Relaxed structures: ScTaO4

In ScTaO4, every Sc atom was replaced by Y or Lu. Each began in the structure of ScTaO4, and the atoms and the lattice relaxed within its symmetry.

LuTaO4 (I41md), relaxed in PBE (VASP):
{"group": "I4_1md", "cell": {"a": 6.939, "c": 6.551}, "sites": [["Lu", "4a", 0, 0, 0.4994], ["O", "8b", 0, 0.1889, 0.7764], ["O", "8b", 0, 0.2002, 0.2289], ["Ta", "4a", 0, 0, 0.99]]}

YTaO4 (I41md), held on the lattice of ScTaO4, relaxed in PBE (VASP):
{"group": "I4_1md", "cell": {"a": 6.795, "c": 6.327}, "sites": [["O", "8b", 0, 0.1901, 0.7754], ["O", "8b", 0, 0.2031, 0.2283], ["Ta", "4a", 0, 0, 0.9932], ["Y", "4a", 0, 0, 0.4995]]}
